Relaxed structures: MnPt3Ni8

One point defect at a time was put into MnPt3Ni8: Ni vacancy (site 5 of 5); Pt vacancy (next to 12 Ni); Ni-on-Pt antisite (next to 12 Ni). The perfect cell has 24 atoms. Its lattice was held, and the atoms relaxed.

MnPt3Ni8 (P2/m), spin-polarized, relaxed in r2SCAN:
{"group": "P2/m", "cell": {"a": 5.154, "b": 3.646, "c": 8.161, "beta": 108.3}, "sites": [["Mn", "1e", 0.5, 0.5, 0], ["Ni", "1b", 0, 0.5, 0], ["Ni", "1c", 0, 0, 0.5], ["Ni", "2m", 0.3332, 0, 0.1691], ["Ni", "2n", 0.1689, 0.5, 0.3359], ["Ni", "2n", 0.3328, 0.5, 0.665], ["Pt", "1g", 0.5, 0, 0.5], ["Pt", "2m", 0.1604, 0, 0.8296]]}

MnPt3Ni8 (P2/m), spin-polarized, relaxed in PBEsol:
{"group": "P2/m", "cell": {"a": 5.111, "b": 3.61, "c": 8.078, "beta": 108.24}, "sites": [["Mn", "1e", 0.5, 0.5, 0], ["Ni", "1b", 0, 0.5, 0], ["Ni", "1g", 0.5, 0, 0.5], ["Ni", "2m", 0.1644, 0, 0.832], ["Ni", "2n", 0.167, 0.5, 0.3357], ["Ni", "2n", 0.3326, 0.5, 0.6657], ["Pt", "1c", 0, 0, 0.5], ["Pt", "2m", 0.3327, 0, 0.168]]}

A neutral Ni vacancy (site 5 of 5) in MnPt3Ni8 (P2/m), 24-atom cell, spin-polarized, relaxed in r2SCAN:
{"group": "C2/m", "cell": {"a": 10.309, "b": 7.292, "c": 8.161, "beta": 108.3}, "sites": [["Mn", "4i", 0.2409, 0, 0.0032], ["Ni", "2b", 0, 0.5, 0], ["Ni", "4h", 0, 0.2485, 0.5], ["Ni", "4i", 0.0846, 0, 0.3297], ["Ni", "4i", 0.0862, 0.5, 0.3379], ["Ni", "4i", 0.1619, 0, 0.6647], ["Ni", "4i", 0.1662, 0.5, 0.6663], ["Ni", "8j", 0.1687, 0.2601, 0.17], ["Pt", "4f", 0.25, 0.25, 0.5], ["Pt", "8j", 0.0779, 0.251, 0.8322]]}

A neutral Ni vacancy (site 5 of 5) in MnPt3Ni8 (P2/m), 24-atom cell, spin-polarized, relaxed in PBEsol:
{"group": "C2/m", "cell": {"a": 10.222, "b": 7.219, "c": 8.096, "beta": 108.6}, "sites": [["Mn", "4i", 0.2455, 0, 0.0031], ["Ni", "2b", 0, 0.5, 0], ["Ni", "4h", 0, 0.2487, 0.5], ["Ni", "4i", 0.0847, 0.5, 0.3357], ["Ni", "4i", 0.086, 0, 0.3319], ["Ni", "4i", 0.1625, 0, 0.6652], ["Ni", "4i", 0.1658, 0.5, 0.6674], ["Ni", "8j", 0.1691, 0.2563, 0.1692], ["Pt", "4f", 0.25, 0.25, 0.5], ["Pt", "8j", 0.0791, 0.2465, 0.8359]]}

A neutral Pt vacancy (next to 12 Ni) in MnPt3Ni8 (P2/m), 24-atom cell, spin-polarized, relaxed in r2SCAN:
{"group": "C2/m", "cell": {"a": 10.309, "b": 7.292, "c": 8.161, "beta": 108.3}, "sites": [["Mn", "4g", 0, 0.2466, 0], ["Ni", "4e", 0.25, 0.25, 0], ["Ni", "4i", 0.0818, 0.5, 0.8287], ["Ni", "4i", 0.083, 0, 0.8249], ["Ni", "4i", 0.247, 0, 0.5001], ["Ni", "8j", 0.0834, 0.2458, 0.3402], ["Ni", "8j", 0.1608, 0.2431, 0.6601], ["Pt", "2d", 0, 0.5, 0.5], ["Pt", "4i", 0.1702, 0, 0.1752], ["Pt", "4i", 0.1712, 0.5, 0.1721]]}

A neutral Pt vacancy (next to 12 Ni) in MnPt3Ni8 (P2/m), 24-atom cell, spin-polarized, relaxed in PBEsol:
{"group": "C2/m", "cell": {"a": 10.222, "b": 7.219, "c": 8.096, "beta": 108.6}, "sites": [["Mn", "4g", 0, 0.2476, 0], ["Ni", "4e", 0.25, 0.25, 0], ["Ni", "4i", 0.0823, 0, 0.8239], ["Ni", "4i", 0.0833, 0.5, 0.8306], ["Ni", "4i", 0.2464, 0, 0.4991], ["Ni", "8j", 0.0828, 0.2458, 0.3388], ["Ni", "8j", 0.1614, 0.2437, 0.6599], ["Pt", "2d", 0, 0.5, 0.5], ["Pt", "4i", 0.1675, 0, 0.1701], ["Pt", "4i", 0.1686, 0.5, 0.1698]]}

A neutral Ni-on-Pt antisite (next to 12 Ni) in MnPt3Ni8 (P2/m), 24-atom cell, spin-polarized, relaxed in r2SCAN:
{"group": "C2/m", "cell": {"a": 10.309, "b": 7.292, "c": 8.161, "beta": 108.3}, "sites": [["Mn", "4g", 0, 0.2482, 0], ["Ni", "2c", 0, 0, 0.5], ["Ni", "4e", 0.25, 0.25, 0], ["Ni", "4i", 0.0819, 0, 0.8242], ["Ni", "4i", 0.0827, 0.5, 0.8299], ["Ni", "4i", 0.2465, 0, 0.4999], ["Ni", "8j", 0.0822, 0.2459, 0.3382], ["Ni", "8j", 0.1625, 0.2453, 0.6608], ["Pt", "2d", 0, 0.5, 0.5], ["Pt", "4i", 0.1698, 0.5, 0.1716], ["Pt", "4i", 0.1706, 0, 0.1722]]}

A neutral Ni-on-Pt antisite (next to 12 Ni) in MnPt3Ni8 (P2/m), 24-atom cell, spin-polarized, relaxed in PBEsol:
{"group": "C2/m", "cell": {"a": 10.222, "b": 7.219, "c": 8.096, "beta": 108.6}, "sites": [["Mn", "4g", 0, 0.2486, 0], ["Ni", "2c", 0, 0, 0.5], ["Ni", "4e", 0.25, 0.25, 0], ["Ni", "4i", 0.0824, 0, 0.826], ["Ni", "4i", 0.0836, 0.5, 0.8313], ["Ni", "4i", 0.2467, 0, 0.4996], ["Ni", "8j", 0.0825, 0.2461, 0.3374], ["Ni", "8j", 0.163, 0.2457, 0.6611], ["Pt", "2d", 0, 0.5, 0.5], ["Pt", "4i", 0.1674, 0.5, 0.1691], ["Pt", "4i", 0.1682, 0, 0.1689]]}
